Computed properties of PtNiGe (P3m1)

PtNiGe was derived from PdNiGe (P3m1; itself made from Ni2Ge by substitution) by replacing Pd by Pt.

The geometry is from PBE (VASP, 500 eV cutoff) under symmetry constraints. Values from the machine-learned potential PET-OMat-S follow a separate relaxation.

Computing times, on virtual CPUs of a shared server
Method | k-points | One run
PBE (VASP) | 11×11×6 | not given
r2SCAN (GPAW) | 11×11×6 | 5.5 min on 4 CPUs
PET-OMat-S | n/a | 1.5 s on 1 CPU
One run is the wall time to compute the 6-atom cell from scratch, at fixed geometry with those k-points, plus any analysis of its bands, orbitals and charges, which differs between methods.

The properties listed below are for a state with no moment on Ni. The plasma energy is the unscreened one, from the bands' slopes on the Fermi surface, which was sampled on a fine grid of its own, and not on the k-mesh. It is not the plasmon's energy, which is shifted by transitions between bands. Among metals that have been measured, Drude fits to optical data mostly come within 10% of such values for simple and noble metals. They are up to about 40% lower for transition metals and their compounds, and lower still for strongly correlated ones. The mean over directions is a root mean square. Spin-orbit coupling can matter with Pt: in tests on metals with 5d elements, it lowered the plasma energy by 5% typically and 17% at most. The product ρλ of resistivity and mean free path follows from the Fermi surface alone, which was sampled on a fine grid of its own, and not on the k-mesh. It assumes one mean free path λ for all electrons, and gives neither ρ nor λ by itself. The smaller it is, the less resistivity a thin film's or wire's surfaces add. As a guide to real films it is rough: among metals that have been measured, fits to resistivity against thickness match it for some, and are larger for most, at times tenfold. The mean over directions is a harmonic one. Spin-orbit coupling can matter with Pt: in tests on W and Pt, it raised ρλ by 10 to 25%.

The crystal is trigonal (P3m1). Its primitive cell in JSON:
{"lattice_angstrom": [[4.0232, 0.0, 0.0], [-2.0116, 3.4842, 0.0], [0.0, 0.0, 6.2728]], "species": ["Ni", "Ni", "Ge", "Ge", "Pt", "Pt"], "fractional": [[0.0, 0.0, 0.2832], [0.3333, 0.6667, 0.5107], [0.0, 0.0, 0.6552], [0.6667, 0.3333, 0.2125], [0.6667, 0.3333, 0.7876], [0.3333, 0.6667, 0.0509]]}

At 0 K, PET-OMat-S finds no imaginary vibration in a supercell of 48 atoms.

Property | PBE | PET-OMat-S
Formation energy (eV/atom) | −0.287 | −0.283
Volume per atom (Å³) | 14.65 | 14.55
Drude plasma energy (mean over directions), in eV | 4.95 | n/a
Resistivity times mean free path, ρλ (mean over directions), in 10⁻¹⁶ Ω m² | 11.7 | n/a

It has no band gap in PBE, and the states at the Fermi level are mainly Ni d and Pt d.